Relaxed structures: SnGe12Si3

One point defect at a time was put into SnGe12Si3: Si vacancy (site 1 of 3); Si vacancy (site 3 of 3); Ge-on-Si antisite (site 3 of 3). The perfect cell has 32 atoms. Its lattice was held, and the atoms relaxed.

SnGe12Si3 (Pm), relaxed in r2SCANh (our DFT code):
{"group": "Pm", "cell": {"a": 6.943, "b": 4.012, "c": 13.28, "beta": 100.05}, "sites": [["Ge", "1a", 0.058, 0, 0.1877], ["Ge", "1a", 0.2577, 0, 0.7531], ["Ge", "1a", 0.3153, 0, 0.9397], ["Ge", "1a", 0.502, 0, 0.5024], ["Ge", "1a", 0.7946, 0, 0.4277], ["Ge", "1a", 0.9946, 0, 0.9981], ["Ge", "1b", 0.0647, 0.5, 0.6976], ["Ge", "1b", 0.2523, 0.5, 0.2477], ["Ge", "1b", 0.3252, 0.5, 0.4352], ["Ge", "1b", 0.5045, 0.5, 0.9998], ["Ge", "1b", 0.5667, 0.5, 0.1857], ["Ge", "1b", 0.7448, 0.5, 0.7534], ["Si", "1a", 0.5647, 0, 0.6886], ["Si", "1a", 0.7455, 0, 0.2459], ["Si", "1b", 0.8106, 0.5, 0.9379], ["Sn", "1b", 0.9985, 0.5, 0.4996]]}

SnGe12Si3 (Pm), relaxed in optB88-vdW (CP2K):
{"group": "Pm", "cell": {"a": 7.098, "b": 4.094, "c": 13.584, "beta": 99.94}, "sites": [["Ge", "1a", 0.0563, 0, 0.1877], ["Ge", "1a", 0.2589, 0, 0.7528], ["Ge", "1a", 0.3155, 0, 0.9396], ["Ge", "1a", 0.503, 0, 0.5033], ["Ge", "1a", 0.795, 0, 0.4274], ["Ge", "1a", 0.9928, 0, 0.9974], ["Ge", "1b", 0.0644, 0.5, 0.6972], ["Ge", "1b", 0.2524, 0.5, 0.2476], ["Ge", "1b", 0.3248, 0.5, 0.4356], ["Ge", "1b", 0.5059, 0.5, 0.9997], ["Ge", "1b", 0.5681, 0.5, 0.1858], ["Ge", "1b", 0.7441, 0.5, 0.7539], ["Si", "1a", 0.5651, 0, 0.689], ["Si", "1a", 0.7455, 0, 0.2462], ["Si", "1b", 0.8098, 0.5, 0.9374], ["Sn", "1b", 0.9984, 0.5, 0.4994]]}

A neutral Si vacancy (site 1 of 3) in SnGe12Si3 (Pm), 32-atom cell, relaxed in r2SCAN (our DFT code):
31
Lattice="0 -8.0337 0 -6.9607 -4.0169 -0.001 2.3183 -4.0169 -13.1165" pbc="T T T"
Ge -1.192 -14.064 -13.097
Ge -1.192 -10.038 -13.097
Ge -4.605 -8.034 -13.069
Si -3.475 -14.036 -12.296
Ge -0.015 -12.051 -12.318
Si -3.475 -10.066 -12.296
Ge -0.006 -8.034 -12.285
Ge -3.508 -13.89 -9.894
Ge -0.022 -12.051 -9.875
Ge -3.508 -10.211 -9.894
Ge -0.044 -8.034 -9.829
Ge 1.155 -10.047 -9.071
Ge 1.155 -6.021 -9.071
Si -2.28 -12.051 -8.953
Ge -2.314 -8.034 -6.965
Sn -5.805 -10 -6.476
Sn -5.805 -6.068 -6.476
Ge -2.294 -4.017 -6.521
Ge -1.311 -9.948 -5.734
Ge -1.311 -6.119 -5.734
Ge -4.54 -12.051 -5.602
Ge -4.391 -8.034 -5.636
Ge -1.187 -10.026 -3.27
Ge -1.187 -6.042 -3.27
Si -4.602 -8.034 -3.248
Si -4.614 -4.017 -3.217
Ge 0.031 -4.017 -2.533
Ge -3.511 -10.039 -2.426
Ge 0.035 -8.034 -2.448
Ge -3.511 -6.028 -2.426
Ge -6.938 -8.034 -0.049

A neutral Si vacancy (site 1 of 3) in SnGe12Si3 (Pm), 32-atom cell, relaxed in PBEsol (our DFT code):
31
Lattice="0 -8.0362 0 -6.9545 -4.0181 0.0003 2.3187 -4.0181 -13.1093" pbc="T T T"
Ge -4.603 -12.054 -13.05
Ge -1.179 -10.038 -13.077
Ge -1.179 -6.035 -13.077
Ge -4.589 -8.036 -13.047
Ge -0.006 -12.054 -12.285
Si -3.447 -14.064 -12.239
Si -3.447 -10.044 -12.239
Ge -0.013 -8.036 -12.223
Ge -3.358 -10.005 -9.805
Ge -3.358 -6.068 -9.805
Ge 0.006 -4.018 -9.822
Ge -0.319 -8.036 -9.746
Ge 1.183 -9.985 -9.169
Ge 1.183 -6.088 -9.169
Si -2.293 -12.054 -9.017
Ge -2.337 -8.036 -7.092
Sn 1.132 -5.976 -6.559
Ge -2.29 -4.018 -6.577
Sn 1.132 -2.061 -6.559
Ge -1.34 -9.934 -5.746
Ge -1.34 -6.138 -5.746
Ge -4.541 -12.054 -5.611
Ge -4.372 -8.036 -5.631
Ge -1.183 -10.028 -3.269
Ge -1.183 -6.045 -3.269
Si -4.614 -8.036 -3.233
Si -4.613 -4.018 -3.224
Ge 0.018 -4.018 -2.473
Ge -3.508 -10.042 -2.421
Ge 0.036 -8.036 -2.436
Ge -3.508 -6.03 -2.421

A neutral Si vacancy (site 1 of 3) in SnGe12Si3 (Pm), 32-atom cell, relaxed in HSE06 (our DFT code):
31
Lattice="0 -8.0545 0 -6.9721 -4.0272 0.0023 2.3283 -4.0272 -13.1261" pbc="T T T"
Ge -1.194 -10.063 -13.071
Ge -4.603 -8.054 -13.068
Ge -1.194 -6.046 -13.071
Si -3.51 -14.029 -12.355
Si -3.51 -10.134 -12.355
Ge 0.074 -8.054 -12.382
Ge -0.003 -12.082 -12.337
Ge -3.741 -13.577 -10.004
Ge -3.741 -10.586 -10.004
Ge 0.572 -8.054 -9.989
Ge -0.054 -12.082 -9.903
Si -2.258 -12.082 -8.871
Ge 1.137 -10.165 -8.935
Ge 1.137 -5.944 -8.935
Ge -2.346 -8.054 -7.06
Ge -2.273 -4.027 -6.442
Sn -5.83 -10.011 -6.336
Sn -5.83 -6.098 -6.336
Ge -1.353 -9.917 -5.728
Ge -1.353 -6.192 -5.728
Ge -4.539 -12.082 -5.587
Ge -4.342 -8.054 -5.615
Ge -1.204 -10.039 -3.274
Ge -1.204 -6.07 -3.274
Si -4.588 -8.054 -3.242
Si -4.623 -4.027 -3.194
Ge 0.035 -4.027 -2.652
Ge -3.521 -10.07 -2.397
Ge 0.032 -8.054 -2.44
Ge -3.521 -6.039 -2.397
Ge -6.932 -8.054 -0.208

A neutral Si vacancy (site 1 of 3) in SnGe12Si3 (Pm), 32-atom cell, relaxed in optB88-vdW (CP2K):
31
Lattice="0 -8.1876 0 -7.098 -4.0938 -0.0058 2.3552 -4.0938 -13.3778" pbc="T T T"
Ge -1.216 -10.225 -13.362
Ge -1.216 -6.15 -13.362
Ge -4.694 -12.281 -13.34
Ge -4.688 -8.188 -13.322
Si -3.522 -14.327 -12.515
Ge -0.021 -12.281 -12.548
Si -3.522 -10.236 -12.515
Ge -0.017 -8.188 -12.497
Ge -0.018 -12.281 -10.038
Ge -3.475 -10.254 -10.048
Ge -0.277 -8.188 -9.982
Ge -3.475 -6.122 -10.048
Ge 1.185 -10.192 -9.322
Ge 1.185 -6.183 -9.322
Si -2.345 -12.281 -9.188
Ge -2.409 -8.188 -7.149
Sn 1.152 -6.097 -6.667
Ge -2.348 -4.094 -6.702
Sn 1.152 -2.09 -6.667
Ge -1.351 -10.134 -5.861
Ge -1.351 -6.241 -5.861
Ge -4.637 -12.281 -5.732
Ge -4.508 -8.188 -5.736
Ge -1.206 -10.22 -3.331
Si -4.709 -8.188 -3.302
Ge -1.206 -6.155 -3.331
Si -4.707 -4.094 -3.304
Ge -3.586 -10.233 -2.484
Ge 0.049 -8.188 -2.495
Ge -3.586 -6.142 -2.484
Ge 0.033 -4.094 -2.529

A neutral Si vacancy (site 3 of 3) in SnGe12Si3 (Pm), 32-atom cell, relaxed in r2SCAN (our DFT code):
31
Lattice="0 -8.0337 0 -6.9607 -4.0169 -0.001 2.3183 -4.0169 -13.1165" pbc="T T T"
Si -3.477 -14.06 -12.388
Ge -0.014 -12.051 -12.411
Si -3.477 -10.041 -12.388
Ge -0.005 -8.034 -12.391
Ge -3.412 -10.033 -9.96
Ge -3.412 -6.034 -9.96
Ge -0.029 -12.051 -9.945
Ge 0.028 -8.034 -9.878
Si -2.319 -12.051 -9.108
Ge 1.215 -10.087 -9.132
Si -2.28 -8.034 -9.121
Ge 1.215 -5.98 -9.132
Ge -2.347 -12.051 -6.657
Ge -2.363 -8.034 -6.69
Sn -5.628 -9.692 -6.463
Sn -5.628 -6.375 -6.463
Ge -1.231 -10.046 -5.806
Ge -1.231 -6.021 -5.806
Ge -4.594 -12.051 -5.717
Ge -4.746 -8.034 -3.537
Si -4.641 -12.051 -3.323
Ge -1.233 -10.037 -3.343
Ge -1.233 -6.031 -3.343
Ge -3.568 -10.023 -2.576
Ge 0.004 -8.034 -2.558
Ge -3.568 -6.044 -2.576
Ge -0.053 -4.017 -2.558
Ge -6.932 -12.051 -0.069
Ge -3.524 -10.035 -0.092
Ge -6.928 -8.034 -0.062
Ge -3.524 -6.033 -0.092

A neutral Si vacancy (site 3 of 3) in SnGe12Si3 (Pm), 32-atom cell, relaxed in PBEsol (our DFT code):
31
Lattice="0 -8.0362 0 -6.9545 -4.0181 0.0003 2.3187 -4.0181 -13.1093" pbc="T T T"
Si -3.475 -14.064 -12.381
Ge -0.009 -12.054 -12.401
Si -3.475 -10.045 -12.381
Ge -0.007 -8.036 -12.377
Ge -3.409 -14.072 -9.95
Ge -3.409 -10.037 -9.95
Ge -0.03 -12.054 -9.927
Ge 0.021 -8.036 -9.844
Si -2.32 -12.054 -9.097
Ge 1.214 -10.092 -9.106
Si -2.294 -8.036 -9.1
Ge 1.214 -5.98 -9.106
Ge -2.443 -8.036 -6.66
Ge -2.327 -12.054 -6.648
Sn -5.58 -9.657 -6.427
Sn -5.58 -6.415 -6.427
Ge -1.213 -10.034 -5.822
Ge -1.213 -6.039 -5.822
Ge -4.584 -12.054 -5.721
Ge -4.747 -8.036 -3.601
Ge -1.229 -10.04 -3.354
Ge -1.229 -6.032 -3.354
Si -4.632 -12.054 -3.323
Ge -3.567 -10.017 -2.589
Ge 0.006 -8.036 -2.565
Ge -3.567 -6.056 -2.589
Ge -0.05 -4.018 -2.569
Ge -6.924 -12.054 -0.071
Ge -3.524 -10.035 -0.095
Ge -6.923 -8.036 -0.065
Ge -3.524 -6.037 -0.095

A neutral Si vacancy (site 3 of 3) in SnGe12Si3 (Pm), 32-atom cell, relaxed in HSE06 (our DFT code):
31
Lattice="0 -8.0545 0 -6.9721 -4.0272 0.0023 2.3283 -4.0272 -13.1261" pbc="T T T"
Si -3.478 -14.096 -12.394
Ge -0.009 -12.082 -12.42
Si -3.478 -10.068 -12.394
Ge -0.001 -8.054 -12.401
Ge -3.412 -10.059 -9.963
Ge -3.412 -6.05 -9.963
Ge -0.024 -12.082 -9.949
Ge 0.032 -8.054 -9.882
Si -2.318 -12.082 -9.115
Ge 1.222 -10.115 -9.136
Si -2.281 -8.054 -9.128
Ge 1.222 -5.994 -9.136
Ge -2.347 -12.082 -6.664
Ge -2.356 -8.054 -6.693
Sn -5.639 -9.735 -6.462
Sn -5.639 -6.374 -6.462
Ge -1.231 -10.077 -5.808
Ge -1.231 -6.032 -5.808
Ge -4.594 -12.082 -5.718
Ge -4.75 -8.054 -3.542
Si -4.649 -12.082 -3.323
Ge -1.231 -10.062 -3.343
Ge -1.231 -6.047 -3.343
Ge -3.572 -10.052 -2.581
Ge 0.006 -8.054 -2.559
Ge -3.572 -6.056 -2.581
Ge -0.051 -4.027 -2.563
Ge -6.943 -12.082 -0.064
Ge -3.532 -10.059 -0.091
Ge -6.939 -8.054 -0.059
Ge -3.532 -6.05 -0.091

A neutral Si vacancy (site 3 of 3) in SnGe12Si3 (Pm), 32-atom cell, relaxed in optB88-vdW (CP2K):
31
Lattice="0 -8.1876 0 -7.098 -4.0938 -0.0058 2.3552 -4.0938 -13.3778" pbc="T T T"
Ge -0.021 -12.281 -12.66
Si -3.551 -14.329 -12.634
Si -3.551 -10.234 -12.634
Ge -0.018 -8.188 -12.63
Ge -3.485 -14.336 -10.166
Ge -3.485 -10.227 -10.166
Ge -0.05 -12.281 -10.14
Ge -0.002 -8.188 -10.057
Si -2.377 -12.281 -9.29
Ge 1.226 -10.279 -9.312
Si -2.351 -8.188 -9.298
Ge 1.226 -6.096 -9.312
Ge -2.388 -12.281 -6.791
Ge -2.49 -8.188 -6.815
Sn -5.735 -9.888 -6.596
Sn -5.735 -6.487 -6.596
Ge -1.254 -10.227 -5.939
Ge -1.254 -6.148 -5.939
Ge -4.68 -12.281 -5.829
Ge -4.827 -8.188 -3.638
Si -4.72 -12.281 -3.393
Ge -1.251 -10.233 -3.418
Ge -1.251 -6.142 -3.418
Ge -3.633 -10.222 -2.634
Ge 0.02 -8.188 -2.616
Ge -3.633 -6.154 -2.634
Ge -0.04 -4.094 -2.613
Ge -7.056 -12.281 -0.073
Ge -3.602 -10.225 -0.091
Ge -7.056 -8.188 -0.058
Ge -3.602 -6.15 -0.091

A neutral Ge-on-Si antisite (site 3 of 3) in SnGe12Si3 (Pm), 32-atom cell, relaxed in r2SCAN (our DFT code):
32
Lattice="0 -8.0337 0 -6.9607 -4.0169 -0.001 2.3183 -4.0169 -13.1165" pbc="T T T"
Ge -1.194 -14.062 -13.106
Ge -4.613 -12.051 -13.086
Ge -1.194 -10.039 -13.106
Ge -4.609 -8.034 -13.09
Si -3.468 -14.059 -12.301
Ge -0.016 -12.051 -12.324
Si -3.468 -10.042 -12.301
Ge -0.016 -8.034 -12.317
Ge -0.049 -12.051 -9.876
Ge -3.437 -10.042 -9.885
Ge -0.049 -8.034 -9.88
Ge -3.437 -6.025 -9.885
Ge 1.166 -10.039 -9.154
Ge 1.166 -6.028 -9.154
Si -2.335 -12.051 -9.033
Si -2.33 -8.034 -9.038
Sn -5.796 -14.051 -6.562
Ge -2.331 -12.051 -6.591
Sn -5.796 -10.05 -6.562
Ge -2.323 -8.034 -6.601
Ge -1.256 -10.042 -5.708
Ge -4.539 -8.034 -5.654
Ge -1.256 -6.025 -5.708
Ge -4.537 -12.051 -5.605
Ge -4.619 -8.034 -3.228
Ge -1.183 -6.025 -3.249
Si -4.62 -4.017 -3.224
Ge -1.183 -2.008 -3.249
Ge 0.032 -8.034 -2.459
Ge -3.5 -10.068 -2.423
Ge -3.5 -5.999 -2.423
Ge 0.004 -4.017 -2.45

A neutral Ge-on-Si antisite (site 3 of 3) in SnGe12Si3 (Pm), 32-atom cell, relaxed in PBEsol (our DFT code):
32
Lattice="0 -8.0362 0 -6.9545 -4.0181 0.0003 2.3187 -4.0181 -13.1093" pbc="T T T"
Ge -1.191 -14.067 -13.096
Ge -4.605 -12.054 -13.076
Ge -1.191 -10.042 -13.096
Ge -4.601 -8.036 -13.079
Si -3.463 -14.063 -12.294
Ge -0.014 -12.054 -12.316
Si -3.463 -10.046 -12.294
Ge -0.013 -8.036 -12.31
Ge -0.049 -12.054 -9.867
Ge -3.429 -10.045 -9.879
Ge -0.048 -8.036 -9.872
Ge -3.429 -6.027 -9.879
Ge 1.169 -10.042 -9.151
Ge 1.169 -6.03 -9.151
Si -2.332 -12.054 -9.029
Si -2.327 -8.036 -9.035
Sn -5.79 -14.054 -6.559
Ge -2.325 -12.054 -6.593
Sn -5.79 -10.054 -6.559
Ge -2.319 -8.036 -6.603
Ge -1.255 -10.045 -5.704
Ge -4.532 -8.036 -5.65
Ge -1.255 -6.027 -5.704
Ge -4.529 -12.054 -5.597
Ge -4.614 -8.036 -3.224
Ge -1.182 -6.027 -3.245
Si -4.617 -4.018 -3.217
Ge -1.182 -2.009 -3.245
Ge 0.031 -8.036 -2.457
Ge -3.499 -10.072 -2.42
Ge -3.499 -6 -2.42
Ge 0.004 -4.018 -2.448

A neutral Ge-on-Si antisite (site 3 of 3) in SnGe12Si3 (Pm), 32-atom cell, relaxed in r2SCANh (our DFT code):
32
Lattice="0 -8.0241 0 -6.9432 -4.012 0.0006 2.3155 -4.012 -13.0768" pbc="T T T"
Ge -1.187 -14.045 -13.066
Ge -1.187 -10.027 -13.066
Ge -4.6 -12.036 -13.045
Ge -4.595 -8.024 -13.049
Si -3.457 -14.042 -12.263
Ge -0.013 -12.036 -12.288
Si -3.457 -10.03 -12.263
Ge -0.013 -8.024 -12.28
Ge -3.427 -10.03 -9.852
Ge -3.427 -6.018 -9.852
Ge -0.045 -12.036 -9.846
Ge -0.045 -8.024 -9.849
Ge 1.165 -10.027 -9.126
Ge 1.165 -6.021 -9.126
Si -2.326 -12.036 -9.005
Si -2.323 -8.024 -9.009
Ge -2.323 -12.036 -6.569
Ge -2.315 -8.024 -6.578
Sn -5.78 -14.035 -6.54
Sn -5.78 -10.037 -6.54
Ge -1.251 -10.031 -5.69
Ge -1.251 -6.018 -5.69
Ge -4.526 -12.036 -5.59
Ge -4.526 -8.024 -5.637
Ge -4.606 -8.024 -3.216
Ge -1.179 -6.018 -3.238
Si -4.608 -4.012 -3.214
Ge -1.179 -2.006 -3.238
Ge 0.031 -8.024 -2.451
Ge -3.49 -10.055 -2.416
Ge -3.49 -5.993 -2.416
Ge 0.004 -4.012 -2.442

A neutral Ge-on-Si antisite (site 3 of 3) in SnGe12Si3 (Pm), 32-atom cell, relaxed in HSE06 (our DFT code):
32
Lattice="0 -8.0545 0 -6.9721 -4.0272 0.0023 2.3283 -4.0272 -13.1261" pbc="T T T"
Ge -1.19 -14.099 -13.114
Ge -4.615 -12.082 -13.09
Ge -1.19 -10.065 -13.114
Ge -4.61 -8.054 -13.095
Si -3.468 -14.095 -12.307
Ge -0.01 -12.082 -12.333
Si -3.468 -10.068 -12.307
Ge -0.01 -8.054 -12.325
Ge -0.045 -12.082 -9.881
Ge -3.438 -10.068 -9.887
Ge -0.044 -8.054 -9.883
Ge -3.438 -6.041 -9.887
Ge 1.173 -10.065 -9.158
Ge 1.173 -6.044 -9.158
Si -2.334 -12.082 -9.039
Si -2.33 -8.054 -9.044
Sn -5.802 -14.088 -6.562
Ge -2.331 -12.082 -6.595
Sn -5.802 -10.075 -6.562
Ge -2.323 -8.054 -6.604
Ge -1.254 -10.068 -5.713
Ge -4.545 -8.054 -5.66
Ge -1.254 -6.04 -5.713
Ge -4.544 -12.082 -5.612
Ge -4.625 -8.054 -3.229
Ge -1.182 -6.041 -3.25
Si -4.626 -4.027 -3.225
Ge -1.182 -2.013 -3.25
Ge 0.033 -8.054 -2.46
Ge 0.005 -4.027 -2.451
Ge -3.505 -10.094 -2.426
Ge -3.505 -6.015 -2.426

A neutral Ge-on-Si antisite (site 3 of 3) in SnGe12Si3 (Pm), 32-atom cell, relaxed in optB88-vdW (CP2K):
32
Lattice="0 -8.1876 0 -7.098 -4.0938 -0.0058 2.3552 -4.0938 -13.3778" pbc="T T T"
Ge -1.234 -14.333 -13.366
Ge -1.234 -10.23 -13.366
Ge -4.705 -12.281 -13.341
Ge -4.698 -8.188 -13.345
Ge -0.027 -12.281 -12.57
Ge -0.027 -8.188 -12.559
Si -3.541 -14.328 -12.545
Si -3.541 -10.235 -12.545
Ge -0.064 -12.281 -10.071
Ge -3.506 -10.235 -10.09
Ge -0.064 -8.188 -10.075
Ge -3.506 -6.141 -10.09
Ge 1.183 -10.231 -9.332
Ge 1.183 -6.144 -9.332
Si -2.388 -12.281 -9.222
Si -2.383 -8.188 -9.229
Ge -2.378 -8.188 -6.75
Sn -5.914 -14.318 -6.696
Ge -2.382 -12.281 -6.736
Sn -5.914 -10.245 -6.696
Ge -1.28 -10.234 -5.829
Ge -4.636 -8.188 -5.78
Ge -1.28 -6.142 -5.829
Ge -4.631 -12.281 -5.717
Ge -4.711 -8.188 -3.301
Ge -1.21 -6.14 -3.312
Si -4.712 -4.094 -3.294
Ge -1.21 -2.048 -3.312
Ge -3.577 -10.267 -2.473
Ge 0.041 -8.188 -2.506
Ge -3.577 -6.108 -2.473
Ge 0.006 -4.094 -2.496
